Relaxed structures: Ba2TiOF6

In Ba2TiOF6, one F atom in 24 (site 2 of 6) was replaced by Cl or Br. All runs used one cell of 40 atoms, in which the atoms and the lattice relaxed.

Ba2TiOF6 (Cc), relaxed in PBEsol (Quantum ESPRESSO):
{"group": "Cc", "cell": {"a": 11.378, "b": 9.268, "c": 7.193, "beta": 126.7}, "sites": [["Ba", "4a", 0.2021, 0.3257, 0.6547], ["Ba", "4a", 0.4988, 0.3799, 0.5004], ["F", "4a", 0.0005, 0.1455, 0.372], ["F", "4a", 0.0573, 0.4043, 0.1775], ["F", "4a", 0.1862, 0.0867, 0.8917], ["F", "4a", 0.2801, 0.1828, 0.3905], ["F", "4a", 0.3159, 0.4594, 0.0468], ["F", "4a", 0.4775, 0.1683, 0.2122], ["O", "4a", 0.3709, 0.0641, 0.795], ["Ti", "4a", 0.376, 0.0061, 0.5692]]}

Ba2TiOF6 (Cc), relaxed in LDA (SIESTA):
{"group": "Cc", "cell": {"a": 11.166, "b": 9.105, "c": 7.099, "beta": 126.92}, "sites": [["Ba", "4a", 0.201, 0.3272, 0.654], ["Ba", "4a", 0.499, 0.3801, 0.5024], ["F", "4a", 0.0614, 0.4047, 0.179], ["F", "4a", 0.1827, 0.0858, 0.8862], ["F", "4a", 0.2801, 0.1848, 0.3894], ["F", "4a", 0.3154, 0.4573, 0.0497], ["F", "4a", 0.4785, 0.1707, 0.2149], ["F", "4a", 0.4984, 0.3538, 0.8706], ["O", "4a", 0.3722, 0.0658, 0.7973], ["Ti", "4a", 0.3764, 0.0054, 0.5666]]}

Cl substituting for F (site 2 of 6) in Ba2TiOF6 (Cc), 1 in 24, relaxed in PBEsol (Quantum ESPRESSO):
40
Lattice="-1.414 -4.7128 -5.802 -1.3966 4.7132 -5.8066 11.3998 0.0214 0.0373" pbc="T T T"
Ti 1.077 -0.008 -11.259
O 0.147 -0.574 -9.905
F 7.035 1.395 -9.391
F 9.035 -0.779 -9.267
F -1.306 1.711 -9.333
Ba 6.414 -1.123 -8.685
Ti -0.966 0.081 -8.296
F 4.256 0.463 -8.309
Ba 8.082 3.089 -7.75
Ba 2.343 -1.74 -7.682
F 0.635 0.913 -7.693
F 5.237 3.101 -7.559
F -0.432 -1.551 -7.483
O 9.424 0.645 -6.946
F 1.061 -3.9 -6.457
F 4.841 -1.447 -6.545
F -0.853 3.352 -6.542
F 7.962 -1.665 -6.403
F 6.898 0.822 -6.386
F 2.204 3.022 -6.415
Ba 9.932 -3.547 -5.767
Ba 4.265 1.002 -5.788
F 1.95 -0.363 -5.505
F 7.775 4.386 -5.491
Ti 8.312 -0.02 -5.369
Ba 0.237 1.682 -4.882
Ba 6.036 -2.924 -4.781
F 9.893 -0.879 -4.752
F 2.984 -3.058 -4.715
Cl 4.565 3.825 -4.741
F 8.846 1.597 -4.53
O 7.291 -0.56 -4.063
F 4.738 -0.809 -3.589
F 2.679 1.361 -3.611
F 5.876 1.666 -3.506
Ba 2.106 -1.127 -2.896
F -0.164 0.37 -2.633
Ti 6.125 0.051 -2.483
F 7.681 0.862 -1.761
O 4.965 0.557 -1.282

Cl substituting for F (site 2 of 6) in Ba2TiOF6 (Cc), 1 in 24, relaxed in LDA (SIESTA):
40
Lattice="-1.3639 -4.642 -5.7046 -1.3412 4.6306 -5.7009 11.1606 0.0279 -0.009" pbc="T T T"
Ti 1.135 -0.013 -11.08
O 0.221 -0.588 -9.701
F 6.917 1.368 -9.25
F 8.876 -0.747 -9.195
F -1.221 1.699 -9.181
Ba 6.311 -1.111 -8.559
Ti -0.892 0.071 -8.169
F 4.133 0.438 -8.193
Ba 2.302 -1.686 -7.59
Ba 7.932 3.061 -7.649
F 0.698 0.885 -7.54
F 5.137 3.003 -7.462
F -0.416 -1.555 -7.337
O 9.258 0.662 -6.859
F 4.743 -1.442 -6.479
F 1.054 -3.848 -6.37
F -0.824 3.293 -6.428
F 7.827 -1.649 -6.338
F 6.751 0.792 -6.339
F 2.19 2.943 -6.305
Ba 9.744 -3.482 -5.699
Ba 4.169 0.971 -5.711
F 1.898 -0.392 -5.398
F 7.612 4.316 -5.404
Ti 8.176 -0.007 -5.331
Ba 0.241 1.638 -4.799
Ba 5.916 -2.872 -4.728
F 9.752 -0.847 -4.705
Cl 4.55 3.74 -4.714
F 2.985 -2.997 -4.629
F 8.67 1.605 -4.482
O 7.171 -0.562 -4.006
F 4.634 -0.782 -3.585
F 2.625 1.34 -3.573
F 5.777 1.646 -3.491
Ba 2.076 -1.112 -2.838
F -0.169 0.383 -2.565
Ti 6.021 0.045 -2.482
F 7.565 0.845 -1.745
O 4.857 0.564 -1.28

Br substituting for F (site 2 of 6) in Ba2TiOF6 (Cc), 1 in 24, relaxed in PBEsol (Quantum ESPRESSO):
40
Lattice="-1.4378 -4.7632 -5.7713 -1.3776 4.776 -5.7962 11.483 0.0743 0.0215" pbc="T T T"
Ti 1.032 -0.013 -11.252
Br 3.226 -0.809 -10.383
O 0.097 -0.571 -9.904
F 7.159 1.482 -9.402
F -1.322 1.721 -9.305
F 9.097 -0.725 -9.231
Ba 6.47 -1.058 -8.669
Ti -0.975 0.095 -8.267
F 4.53 0.678 -8.294
F 0.63 0.927 -7.689
Ba 8.182 3.164 -7.745
Ba 2.302 -1.859 -7.53
F -0.438 -1.547 -7.457
F 5.373 3.235 -7.503
O 9.509 0.71 -6.924
F 4.825 -1.413 -6.557
F 0.997 -4.036 -6.529
F -0.846 3.38 -6.544
F 8.037 -1.606 -6.392
F 2.237 3.053 -6.418
F 6.974 0.863 -6.35
Ba 9.993 -3.545 -5.776
Ba 4.309 1.035 -5.779
F 1.961 -0.312 -5.488
F 7.896 4.503 -5.505
Ti 8.403 0.039 -5.344
Ba 0.251 1.725 -4.865
F 2.775 -3.042 -4.814
Ba 6.167 -2.845 -4.792
F 9.977 -0.842 -4.75
F 8.935 1.658 -4.51
O 7.392 -0.513 -4.03
F 4.814 -0.807 -3.588
F 2.699 1.381 -3.599
F 5.927 1.675 -3.502
Ba 2.105 -1.136 -2.911
F -0.151 0.366 -2.64
Ti 6.187 0.085 -2.466
F 7.705 0.959 -1.729
O 4.983 0.535 -1.282

Br substituting for F (site 2 of 6) in Ba2TiOF6 (Cc), 1 in 24, relaxed in LDA (SIESTA):
40
Lattice="-1.3819 -4.68 -5.7089 -1.3388 4.67 -5.7112 11.1906 0.0541 -0.0015" pbc="T T T"
Ti 1.093 -0.005 -11.108
O 0.206 -0.58 -9.713
F 8.897 -0.716 -9.19
F 6.962 1.409 -9.243
F -1.231 1.713 -9.191
Ba 6.334 -1.09 -8.556
Ti -0.901 0.087 -8.177
F 4.209 0.488 -8.189
Ba 2.272 -1.744 -7.553
F 0.689 0.901 -7.551
Ba 7.958 3.115 -7.642
F 5.136 3.023 -7.531
F -0.432 -1.545 -7.344
O 9.278 0.706 -6.859
F 4.738 -1.469 -6.494
F 1.005 -3.894 -6.398
F -0.827 3.325 -6.439
F 7.848 -1.619 -6.332
F 6.765 0.813 -6.326
F 2.169 2.977 -6.31
Ba 9.754 -3.476 -5.696
Ba 4.156 0.935 -5.721
F 1.879 -0.383 -5.401
F 7.684 4.392 -5.396
Ti 8.207 0.032 -5.326
Ba 0.239 1.671 -4.797
F 2.913 -2.999 -4.691
Ba 5.977 -2.815 -4.694
F 9.779 -0.819 -4.709
Br 4.664 3.776 -4.729
F 8.701 1.646 -4.476
O 7.21 -0.526 -3.997
F 4.647 -0.768 -3.614
F 2.617 1.349 -3.572
F 5.824 1.649 -3.478
Ba 2.068 -1.117 -2.843
F -0.174 0.386 -2.569
Ti 6.033 0.055 -2.475
F 7.558 0.839 -1.692
O 4.817 0.547 -1.315
